Relaxed structures: AuAg

In AuAg, every Au atom was replaced by Cu, Zn or Cd. Each began in the structure of AuAg, and the atoms and the lattice relaxed within its symmetry.

AuAg (I41/amd), relaxed in PBEsol+D3(BJ) (Quantum ESPRESSO):
{"group": "I4_1/amd", "origin": 2, "cell": {"a": 4.02, "c": 7.998}, "sites": [["Ag", "4a", 0, 0.25, 0.875], ["Au", "4b", 0, 0.25, 0.375]]}

AuAg (I41/amd), relaxed in r2SCAN+SOC (our DFT code):
{"group": "I4_1/amd", "origin": 2, "cell": {"a": 4.12, "c": 8.145}, "sites": [["Ag", "4a", 0, 0.25, 0.875], ["Au", "4b", 0, 0.25, 0.375]]}

AuAg (I41/amd), relaxed in MS1 (VASP):
{"group": "I4_1/amd", "origin": 2, "cell": {"a": 4.09, "c": 8.093}, "sites": [["Ag", "4a", 0, 0.25, 0.875], ["Au", "4b", 0, 0.25, 0.375]]}

AuAg (I41/amd), relaxed in HSE12s (our DFT code):
{"group": "I4_1/amd", "origin": 2, "cell": {"a": 4.149, "c": 8.223}, "sites": [["Ag", "4a", 0, 0.25, 0.875], ["Au", "4b", 0, 0.25, 0.375]]}

AuAg (I41/amd), relaxed in LDA (SIESTA):
{"group": "I4_1/amd", "origin": 2, "cell": {"a": 4.043, "c": 8.065}, "sites": [["Ag", "4a", 0, 0.25, 0.875], ["Au", "4b", 0, 0.25, 0.375]]}

CuAg (I41/amd), relaxed in PBEsol (our DFT code):
{"group": "I4_1/amd", "origin": 2, "cell": {"a": 3.797, "c": 7.815}, "sites": [["Ag", "4a", 0, 0.25, 0.875], ["Cu", "4b", 0, 0.25, 0.375]]}

CuAg (I41/amd), relaxed in PBEsol+D3(BJ) (Quantum ESPRESSO):
{"group": "I4_1/amd", "origin": 2, "cell": {"a": 3.743, "c": 7.686}, "sites": [["Ag", "4a", 0, 0.25, 0.875], ["Cu", "4b", 0, 0.25, 0.375]]}

CuAg (I41/amd), relaxed in r2SCAN+SOC (our DFT code):
{"group": "I4_1/amd", "origin": 2, "cell": {"a": 3.818, "c": 7.916}, "sites": [["Ag", "4a", 0, 0.25, 0.875], ["Cu", "4b", 0, 0.25, 0.375]]}

CuAg (I41/amd), relaxed in HSE12s (our DFT code):
{"group": "I4_1/amd", "origin": 2, "cell": {"a": 3.912, "c": 7.93}, "sites": [["Ag", "4a", 0, 0.25, 0.875], ["Cu", "4b", 0, 0.25, 0.375]]}

CuAg (I41/amd), relaxed in HSE06 (our DFT code):
{"group": "I4_1/amd", "origin": 2, "cell": {"a": 3.898, "c": 7.886}, "sites": [["Ag", "4a", 0, 0.25, 0.875], ["Cu", "4b", 0, 0.25, 0.375]]}

CuAg (I41/amd), relaxed in LDA (SIESTA):
{"group": "I4_1/amd", "origin": 2, "cell": {"a": 3.744, "c": 7.774}, "sites": [["Ag", "4a", 0, 0.25, 0.875], ["Cu", "4b", 0, 0.25, 0.375]]}

ZnAg (I41/amd), relaxed in r2SCAN (our DFT code):
{"group": "I4_1/amd", "origin": 2, "cell": {"a": 3.811, "c": 8.597}, "sites": [["Ag", "4a", 0, 0.25, 0.875], ["Zn", "4b", 0, 0.25, 0.375]]}

ZnAg (I41/amd), relaxed in PBEsol (our DFT code):
{"group": "I4_1/amd", "origin": 2, "cell": {"a": 3.783, "c": 8.518}, "sites": [["Ag", "4a", 0, 0.25, 0.875], ["Zn", "4b", 0, 0.25, 0.375]]}

ZnAg (I41/amd), relaxed in PBEsol+D3(BJ) (Quantum ESPRESSO):
{"group": "I4_1/amd", "origin": 2, "cell": {"a": 3.731, "c": 8.373}, "sites": [["Ag", "4a", 0, 0.25, 0.875], ["Zn", "4b", 0, 0.25, 0.375]]}

ZnAg (I41/amd), relaxed in r2SCAN+SOC (our DFT code):
{"group": "I4_1/amd", "origin": 2, "cell": {"a": 3.81, "c": 8.591}, "sites": [["Ag", "4a", 0, 0.25, 0.875], ["Zn", "4b", 0, 0.25, 0.375]]}

ZnAg (I41/amd), relaxed in HSE12s (our DFT code):
{"group": "I4_1/amd", "origin": 2, "cell": {"a": 3.941, "c": 8.394}, "sites": [["Ag", "4a", 0, 0.25, 0.875], ["Zn", "4b", 0, 0.25, 0.375]]}

ZnAg (I41/amd), relaxed in HSE06 (our DFT code):
{"group": "I4_1/amd", "origin": 2, "cell": {"a": 3.928, "c": 8.361}, "sites": [["Ag", "4a", 0, 0.25, 0.875], ["Zn", "4b", 0, 0.25, 0.375]]}

ZnAg (I41/amd), relaxed in LDA (SIESTA):
{"group": "I4_1/amd", "origin": 2, "cell": {"a": 3.744, "c": 8.313}, "sites": [["Ag", "4a", 0, 0.25, 0.875], ["Zn", "4b", 0, 0.25, 0.375]]}

CdAg (I41/amd), relaxed in r2SCAN (our DFT code):
{"group": "I4_1/amd", "origin": 2, "cell": {"a": 4.17, "c": 8.612}, "sites": [["Ag", "4a", 0, 0.25, 0.875], ["Cd", "4b", 0, 0.25, 0.375]]}

CdAg (I41/amd), relaxed in PBEsol (our DFT code):
{"group": "I4_1/amd", "origin": 2, "cell": {"a": 4.121, "c": 8.521}, "sites": [["Ag", "4a", 0, 0.25, 0.875], ["Cd", "4b", 0, 0.25, 0.375]]}

CdAg (I41/amd), relaxed in PBEsol+D3(BJ) (Quantum ESPRESSO):
{"group": "I4_1/amd", "origin": 2, "cell": {"a": 4.056, "c": 8.391}, "sites": [["Ag", "4a", 0, 0.25, 0.875], ["Cd", "4b", 0, 0.25, 0.375]]}

CdAg (I41/amd), relaxed in r2SCAN+SOC (our DFT code):
{"group": "I4_1/amd", "origin": 2, "cell": {"a": 4.168, "c": 8.607}, "sites": [["Ag", "4a", 0, 0.25, 0.875], ["Cd", "4b", 0, 0.25, 0.375]]}

CdAg (I41/amd), relaxed in MS1 (VASP):
{"group": "I4_1/amd", "origin": 2, "cell": {"a": 4.153, "c": 8.589}, "sites": [["Ag", "4a", 0, 0.25, 0.875], ["Cd", "4b", 0, 0.25, 0.375]]}

CdAg (I41/amd), relaxed in HSE12s (our DFT code):
{"group": "I4_1/amd", "origin": 2, "cell": {"a": 4.197, "c": 8.77}, "sites": [["Ag", "4a", 0, 0.25, 0.875], ["Cd", "4b", 0, 0.25, 0.375]]}

CdAg (I41/amd), relaxed in HSE06 (our DFT code):
{"group": "I4_1/amd", "origin": 2, "cell": {"a": 4.187, "c": 8.745}, "sites": [["Ag", "4a", 0, 0.25, 0.875], ["Cd", "4b", 0, 0.25, 0.375]]}

CdAg (I41/amd), relaxed in LDA (SIESTA):
{"group": "I4_1/amd", "origin": 2, "cell": {"a": 4.06, "c": 8.447}, "sites": [["Ag", "4a", 0, 0.25, 0.875], ["Cd", "4b", 0, 0.25, 0.375]]}

CdAg (I41/amd), held on the lattice of AuAg, relaxed in r2SCAN (our DFT code):
{"group": "I4_1/amd", "origin": 2, "cell": {"a": 4.123, "c": 8.185}, "sites": [["Ag", "4a", 0, 0.25, 0.875], ["Cd", "4b", 0, 0.25, 0.375]]}

CdAg (I41/amd), held on the lattice of AuAg, relaxed in PBEsol (our DFT code):
{"group": "I4_1/amd", "origin": 2, "cell": {"a": 4.074, "c": 8.098}, "sites": [["Ag", "4a", 0, 0.25, 0.875], ["Cd", "4b", 0, 0.25, 0.375]]}

CdAg (I41/amd), held on the lattice of AuAg, relaxed in PBEsol+D3(BJ) (Quantum ESPRESSO):
{"group": "I4_1/amd", "origin": 2, "cell": {"a": 4.019, "c": 7.998}, "sites": [["Ag", "4a", 0, 0.25, 0.875], ["Cd", "4b", 0, 0.25, 0.375]]}

CdAg (I41/amd), held on the lattice of AuAg, relaxed in r2SCAN+SOC (our DFT code):
{"group": "I4_1/amd", "origin": 2, "cell": {"a": 4.12, "c": 8.145}, "sites": [["Ag", "4a", 0, 0.25, 0.875], ["Cd", "4b", 0, 0.25, 0.375]]}

CdAg (I41/amd), held on the lattice of AuAg, relaxed in HSE12s (our DFT code):
{"group": "I4_1/amd", "origin": 2, "cell": {"a": 4.149, "c": 8.221}, "sites": [["Ag", "4a", 0, 0.25, 0.875], ["Cd", "4b", 0, 0.25, 0.375]]}

CdAg (I41/amd), held on the lattice of AuAg, relaxed in HSE06 (our DFT code):
{"group": "I4_1/amd", "origin": 2, "cell": {"a": 4.135, "c": 8.235}, "sites": [["Ag", "4a", 0, 0.25, 0.875], ["Cd", "4b", 0, 0.25, 0.375]]}

CdAg (I41/amd), held on the lattice of AuAg, relaxed in LDA (SIESTA):
{"group": "I4_1/amd", "origin": 2, "cell": {"a": 4.043, "c": 8.065}, "sites": [["Ag", "4a", 0, 0.25, 0.875], ["Cd", "4b", 0, 0.25, 0.375]]}
